LiHg2TlTe2Se2 (C2)

LiHg2TlTe2Se2 was modelled from LiHg2TlS4 (I-42m) by replacing 50% of the S by Se in an ordered pattern, then replacing S by Te.

How was it computed?
Structure relaxed by r2SCAN in our DFT code. Also run on that structure: the hybrid HISS+SOC (our DFT code). Relaxed separately: the hybrid HSE06 (our DFT code) and PBEsol (our DFT code).

Computing times, on virtual CPUs of a shared AMD EPYC server
Method | k-points | One run
r2SCAN (our DFT code) | 6×6×6 | 4.3 min on 1 CPU
PBEsol (our DFT code) | 6×6×6 | 2.5 min on 1 CPU
r2SCAN (our DFT code, second run) | 6×6×6 | 2.3 min on 1 CPU
HISS+SOC (our DFT code) | 3×3×3 | 2.9 min on 6 CPUs
HSE06 (our DFT code) | 6×6×6 | 2.9 min on 8 CPUs
One run is the wall time to compute the 8-atom cell from scratch, at fixed geometry with those k-points, plus any analysis of its bands, orbitals and charges, which differs between methods.

HISS is a doubly range-separated hybrid on PBE, with exact exchange only at middle range.

Where are the atoms?
Monoclinic, C2 (No. 5), with a = 14.046 Å, b = 6.311 Å, c = 6.324 Å, β = 116.0°
Li 2a (0, 0.051, 0)
Se 4c (0.1242, 0.238, 0.376)
Te 4c (0.3804, 0.259, 0.112)
Hg 4c (0.2480, 0.485, 0.260)
Tl 2b (0, 0.486, 1/2)

Li has 2 Se at 2.54 and 2 Te at 2.78 Å; Tl has 2 Se at 2.70 and 2 Te at 2.87 Å; Hg has 2 Se at 2.67 to 2.73 and 2 Te at 2.81 to 2.84 Å.

What does the calculation predict?
Property | r2SCAN | HSE06 | PBEsol | HISS+SOC
Band gap (eV) | 0.32 | 0.70 | 0.00 | 0.72
Formation energy (eV/atom) | −0.434 | −0.463 | −0.335 | n/a
Volume per atom (Å³) | 31.48 | 31.35 | 30.59 | n/a
Harmonic-mean electron mass (m_e) | 0.055 | 0.082 | n/a | n/a
Harmonic-mean hole mass (m_e) | 0.11 | 0.17 | n/a | n/a
Highest TO phonon at Γ (cm⁻¹) | 353 | n/a | 369 | n/a

In r2SCAN the valence edge is mainly Te p and Se p. GAM in the program VASP disagrees on the volume per atom, giving 34.84 Å³.

What is known of its stability?
At 0 K, r2SCAN finds no imaginary vibration at the zone centre.